TiTaCu2 (Pmmm)

TiTaCu2 was built from TiTaAl2 (Pmmm; itself made from TiAl by substitution) by replacing Al by Cu.

Method
PBEsol: plane-wave DFT (VASP), gave the structure

Computing times, on virtual CPUs of a shared server
Method | k-points | One run
PBEsol (VASP) | 13×9×7 | 79 s on 1 CPU
One run is the wall time to compute the 4-atom cell from scratch, at fixed geometry with those k-points, plus any analysis of its bands, orbitals and charges, which differs between methods.

The plasma energy is the unscreened one, from the bands' slopes on the Fermi surface, which was sampled on a fine grid of its own, and not on the k-mesh. It is not the plasmon's energy, which is shifted by transitions between bands. Among metals that have been measured, Drude fits to optical data mostly come within 10% of such values for simple and noble metals. They are up to about 40% lower for transition metals and their compounds, and lower still for strongly correlated ones. The mean over directions is a root mean square. Spin-orbit coupling can matter with Ta: in tests on metals with 5d elements, it lowered the plasma energy by 5% typically and 17% at most. The product ρλ of resistivity and mean free path follows from the Fermi surface alone, which was sampled on a fine grid of its own, and not on the k-mesh. It assumes one mean free path λ for all electrons, and gives neither ρ nor λ by itself. The smaller it is, the less resistivity a thin film's or wire's surfaces add. As a guide to real films it is rough: among metals that have been measured, fits to resistivity against thickness match it for some, and are larger for most, at times tenfold. The mean over directions is a harmonic one. Spin-orbit coupling can matter with Ta: in tests on W and Pt, it raised ρλ by 10 to 25%.

Structure
The crystal is orthorhombic (Pmmm). Its primitive cell in extended XYZ format, in Å:
4
Lattice="2.7427 0 0 0 3.8224 0 0 0 5.3837" pbc="T T T"
Cu 0 0 4.057
Cu 0 0 1.326
Ti 1.371 1.911 0
Ta 1.371 1.911 2.692

Properties
Property | PBEsol
Formation energy (eV/atom) | 0.035
Volume per atom (Å³) | 14.11
Drude plasma energy (mean over directions), in eV | 6.14
Resistivity times mean free path, ρλ (mean over directions), in 10⁻¹⁶ Ω m² | 6.61

It has no band gap in PBEsol, and the states at the Fermi level are mainly Ti d and Ta d. The machine-learned potential SevenNet-l3i5 has no result, as it relaxes the crystal to another structure. The force field EAM has no result, as it relaxes the crystal to another structure.

Stability
At 0 K, PBEsol finds no imaginary vibration at the zone centre. In PBEsol it is unstable against its elements.